Relaxed structures: MgSiN2

In MgSiN2, every N atom was replaced by P or As. Each began in the structure of MgSiN2, and the atoms and the lattice relaxed within its symmetry.

MgSiN2 (I-42d), relaxed in PW91 (SIESTA):
{"group": "I-42d", "cell": {"a": 4.663, "c": 8.038}, "sites": [["Mg", "4a", 0, 0, 0], ["N", "8d", 0.188, 0.75, 0.625], ["Si", "4b", 0, 0, 0.5]]}

MgSiP2 (I-42d), relaxed in PW91 (SIESTA):
{"group": "I-42d", "cell": {"a": 5.784, "c": 10.32}, "sites": [["Mg", "4a", 0, 0, 0], ["P", "8d", 0.2086, 0.75, 0.625], ["Si", "4b", 0, 0, 0.5]]}

MgSiAs2 (I-42d), relaxed in PW91 (SIESTA):
{"group": "I-42d", "cell": {"a": 5.997, "c": 10.892}, "sites": [["As", "8d", 0.2153, 0.75, 0.625], ["Mg", "4a", 0, 0, 0], ["Si", "4b", 0, 0, 0.5]]}
